Relaxed structures: MnPtAs

Films of MnPtAs with (110) faces were cut to different thicknesses. Each has the bulk's composition, and bare surfaces. The in-plane lattice was held at the bulk's, and all atoms relaxed.

The (110) surface of MnPtAs (F-43m), 4.2 Å film, spin-polarized, relaxed in PBEsol (Quantum ESPRESSO):
6
Lattice="5.9244 0 0 0 4.1892 0 0 0 15.0943" pbc="T T F"
Mn 0.065 2.095 6.483
As 2.879 2.095 6.499
Pt 1.499 0 6.656
Pt 4.462 2.095 8.438
Mn 3.027 0 8.611
As 5.841 0 8.595

The (110) surface of MnPtAs (F-43m), 6.3 Å film, spin-polarized, relaxed in PBEsol (Quantum ESPRESSO):
9
Lattice="5.9244 0 0 0 4.1892 0 0 0 17.1887" pbc="T T F"
As 2.978 2.095 6.417
Mn 5.92 2.095 6.521
Pt 1.486 0 6.65
Mn 3.017 0 8.594
As 5.856 0 8.594
Pt 4.424 2.095 8.594
Pt 1.486 0 10.539
Mn 5.92 2.095 10.668
As 2.978 2.095 10.772

The (110) surface of MnPtAs (F-43m), 8.4 Å film, spin-polarized, relaxed in PBEsol (Quantum ESPRESSO):
12
Lattice="5.9244 0 0 0 4.1892 0 0 0 19.283" pbc="T T F"
As 2.972 2.095 6.418
Mn 0.022 2.095 6.55
Pt 1.532 0 6.653
Mn 2.974 0 8.647
As 5.875 0 8.573
Pt 4.397 2.095 8.594
Mn 0.012 2.095 10.636
Pt 1.435 0 10.689
As 2.913 2.095 10.71
Pt 4.494 2.095 12.63
Mn 2.984 0 12.733
As 0.01 0 12.865

The (110) surface of MnPtAs (F-43m), 10.5 Å film, spin-polarized, relaxed in PBEsol (Quantum ESPRESSO):
15
Lattice="5.9244 0 0 0 4.1892 0 0 0 21.3774" pbc="T T F"
As 2.995 2.095 6.412
Mn 0.05 2.095 6.543
Pt 1.555 0 6.645
As 5.877 0 8.545
Pt 4.429 2.095 8.591
Mn 2.973 0 8.669
Pt 1.368 0 10.689
As 2.918 2.095 10.689
Mn 5.87 2.095 10.689
Mn 2.973 0 12.708
As 5.877 0 12.833
Pt 4.429 2.095 12.786
Pt 1.555 0 14.732
Mn 0.05 2.095 14.834
As 2.995 2.095 14.966
